Relaxed structures: CaGaSn

In CaGaSn, every Sn atom was replaced by Al or Pb. Each began in the structure of CaGaSn, and the atoms and the lattice relaxed within its symmetry.

CaGaSn (P63/mmc), relaxed in PBEsol (GPAW):
{"group": "P6_3/mmc", "cell": {"a": 4.463, "c": 17.275}, "sites": [["Ca", "2a", 0, 0, 0], ["Ca", "2b", 0, 0, 0.25], ["Ga", "4f", "1/3", "2/3", 0.1657], ["Sn", "4f", "1/3", "2/3", 0.6138]]}

CaGaSn (P63/mmc), relaxed in OFR2 (VASP):
{"group": "P6_3/mmc", "cell": {"a": 4.432, "c": 17.46}, "sites": [["Ca", "2a", 0, 0, 0], ["Ca", "2b", 0, 0, 0.25], ["Ga", "4f", "1/3", "2/3", 0.1669], ["Sn", "4f", "1/3", "2/3", 0.6144]]}

CaGaAl (P63/mmc), unstable to distortion according to a learned potential, relaxed in r2SCAN (VASP) (doubtful: it relaxed to a cell whose proportions differ from the given one's by over 8%):
{"group": "P6_3/mmc", "cell": {"a": 4.411, "c": 16.155}, "sites": [["Al", "4f", "1/3", "2/3", 0.6277], ["Ca", "2a", 0, 0, 0], ["Ca", "2b", 0, 0, 0.25], ["Ga", "4f", "1/3", "2/3", 0.1219]]}

CaGaPb (P63/mmc), relaxed in OFR2 (VASP):
{"group": "P6_3/mmc", "cell": {"a": 4.539, "c": 17.396}, "sites": [["Ca", "2a", 0, 0, 0], ["Ca", "2b", 0, 0, 0.25], ["Ga", "4f", "1/3", "2/3", 0.1694], ["Pb", "4f", "1/3", "2/3", 0.6105]]}

CaGaPb (P63/mmc), relaxed in r2SCAN (VASP):
{"group": "P6_3/mmc", "cell": {"a": 4.576, "c": 17.623}, "sites": [["Ca", "2a", 0, 0, 0], ["Ca", "2b", 0, 0, 0.25], ["Ga", "4f", "1/3", "2/3", 0.1697], ["Pb", "4f", "1/3", "2/3", 0.611]]}

CaGaAl (P63/mmc), held on the lattice of CaGaSn, relaxed in PBEsol (GPAW):
{"group": "P6_3/mmc", "cell": {"a": 4.463, "c": 17.274}, "sites": [["Al", "4f", "1/3", "2/3", 0.6269], ["Ca", "2a", 0, 0, 0], ["Ca", "2b", 0, 0, 0.25], ["Ga", "4f", "1/3", "2/3", 0.1216]]}

CaGaAl (P63/mmc), held on the lattice of CaGaSn, relaxed in r2SCAN (VASP):
{"group": "P6_3/mmc", "cell": {"a": 4.471, "c": 17.751}, "sites": [["Al", "4f", "1/3", "2/3", 0.6262], ["Ca", "2a", 0, 0, 0], ["Ca", "2b", 0, 0, 0.25], ["Ga", "4f", "1/3", "2/3", 0.1233]]}
